Crystal record: Sc2InB2N5 (P-1)

This crystal was modelled from Sc2InGa2N5 (C2/m; itself made from ScN by substitution) by rearranging the Ga and In atoms into a pattern of space group P-1, then replacing Ga by B.

How was it computed?
VASP relaxed the cell in r2SCAN, with PBE PAW potentials (B, N, Sc_sv, In_d), a 520 eV cutoff, Gaussian smearing of 0.02 eV. That geometry also served for the hybrid HSE06 (VASP).

Computing times, on virtual CPUs of a shared AMD EPYC server
Method | k-points | One run
r2SCAN (VASP) | 4×4×3 | 4.6 min on 6 CPUs
HSE06 (VASP) | 3×3×2 | 16 min on 16 CPUs
One run is the wall time to compute the 20-atom cell from scratch, at fixed geometry with those k-points, plus any analysis of its bands, orbitals and charges, which differs between methods.

An atom moved by 1.3 Å as the cell relaxed, so its bonds may not be those that it was built with.

Where are the atoms?
data_Sc2InB2N5
_symmetry_space_group_name_H-M 'P-1'
_symmetry_Int_Tables_number 2
_cell_length_a 5.271
_cell_length_b 5.829
_cell_length_c 7.62
_cell_angle_alpha 75.07
_cell_angle_beta 73.09
_cell_angle_gamma 81.8
loop_
_atom_site_label
_atom_site_fract_x
_atom_site_fract_y
_atom_site_fract_z
N1 0.4852 0.0053 0.8087
N2 0.0991 0.5079 0.2862
N3 0.1485 0.0012 0.6344
N4 0.7725 0.4965 0.0641
N5 0.5 0.5 0.5
N6 0 0 0
Sc1 0.1566 0.7328 0.4776
Sc2 0.4186 0.7483 0.0663
B1 0.0232 0.4972 0.1208
In1 0.4099 0.2421 0.3754
B2 0.1902 0.0157 0.8179

What does the calculation predict?
Method | Band gap (eV) | Formation energy (eV/atom) | Volume per atom (Å³) | Harmonic-mean hole mass (m_e)
r2SCAN | 1.67 | −1.020 | 10.79 | 0.80
HSE06 | 2.44 | n/a | n/a | n/a

In r2SCAN the gap is direct; the valence edge is mainly N p; the conduction edge is mainly Sc d. N12 in the program VASP disagrees on the formation energy, giving −0.738 eV/atom.

What is known of its stability?
At 0 K, the machine-learned potential SevenNet-l3i5+D3(BJ) finds no imaginary vibration in a supercell of 80 atoms.